Relaxed structures: Si3N4

In Si3N4, one N atom in 16 (site 1 of 2) was replaced by C, O or Se. All runs used one cell of 28 atoms, in which the atoms and the lattice relaxed.

C substituting for N (site 1 of 2) in Si3N4 (P63/m), 1 in 16, spin-polarized, relaxed in PBEsol (VASP):
{"group": "P-6", "cell": {"a": 7.69, "c": 5.811}, "sites": [["C", "1d", "1/3", "2/3", 0.5], ["N", "1c", "1/3", "2/3", 0], ["N", "2i", "2/3", "1/3", 0.25], ["N", "3j", 0.3343, 0.0298, 0], ["N", "3k", 0.3274, 0.0354, 0.5], ["N", "6l", 0.029, 0.7035, 0.2473], ["Si", "3j", 0.1751, 0.7701, 0], ["Si", "3k", 0.171, 0.7752, 0.5], ["Si", "6l", 0.4073, 0.1757, 0.2492]]}
